Relaxed structures: TaNbRu2

In TaNbRu2, every Ru atom was replaced by Ni or Mo. Each began in the structure of TaNbRu2, and the atoms and the lattice relaxed within its symmetry.

TaNbRu2 (P4/mmm), relaxed in LDA (ABINIT):
{"group": "P4/mmm", "cell": {"a": 3.008, "c": 6.741}, "sites": [["Nb", "1b", 0, 0, 0.5], ["Ru", "2h", 0.5, 0.5, 0.2311], ["Ta", "1a", 0, 0, 0]]}

TaNbRu2 (P4/mmm), relaxed in rSCAN (VASP):
{"group": "P4/mmm", "cell": {"a": 3.046, "c": 6.833}, "sites": [["Nb", "1b", 0, 0, 0.5], ["Ru", "2h", 0.5, 0.5, 0.2303], ["Ta", "1a", 0, 0, 0]]}

TaNbNi2 (P4/mmm), relaxed in PBEsol (VASP):
{"group": "P4/mmm", "cell": {"a": 2.721, "c": 7.463}, "sites": [["Nb", "1b", 0, 0, 0.5], ["Ni", "2h", 0.5, 0.5, 0.248], ["Ta", "1a", 0, 0, 0]]}

TaNbNi2 (P4/mmm), relaxed in LDA (ABINIT):
{"group": "P4/mmm", "cell": {"a": 2.693, "c": 7.402}, "sites": [["Nb", "1b", 0, 0, 0.5], ["Ni", "2h", 0.5, 0.5, 0.2468], ["Ta", "1a", 0, 0, 0]]}

TaNbNi2 (P4/mmm), relaxed in rSCAN (VASP):
{"group": "P4/mmm", "cell": {"a": 2.729, "c": 7.525}, "sites": [["Nb", "1b", 0, 0, 0.5], ["Ni", "2h", 0.5, 0.5, 0.2475], ["Ta", "1a", 0, 0, 0]]}

TaNbMo2 (P4/mmm), relaxed in rSCAN (VASP):
{"group": "P4/mmm", "cell": {"a": 3.217, "c": 6.427}, "sites": [["Mo", "2h", 0.5, 0.5, 0.2505], ["Nb", "1b", 0, 0, 0.5], ["Ta", "1a", 0, 0, 0]]}

TaNbNi2 (P4/mmm), held on the lattice of TaNbRu2, relaxed in PBEsol (VASP):
{"group": "P4/mmm", "cell": {"a": 3.028, "c": 6.786}, "sites": [["Nb", "1b", 0, 0, 0.5], ["Ni", "2h", 0.5, 0.5, 0.227], ["Ta", "1a", 0, 0, 0]]}

TaNbNi2 (P4/mmm), held on the lattice of TaNbRu2, relaxed in LDA (ABINIT):
{"group": "P4/mmm", "cell": {"a": 3.008, "c": 6.74}, "sites": [["Nb", "1b", 0, 0, 0.5], ["Ni", "2h", 0.5, 0.5, 0.2179], ["Ta", "1a", 0, 0, 0]]}

TaNbNi2 (P4/mmm), held on the lattice of TaNbRu2, relaxed in rSCAN (VASP):
{"group": "P4/mmm", "cell": {"a": 3.046, "c": 6.834}, "sites": [["Nb", "1b", 0, 0, 0.5], ["Ni", "2h", 0.5, 0.5, 0.2101], ["Ta", "1a", 0, 0, 0]]}
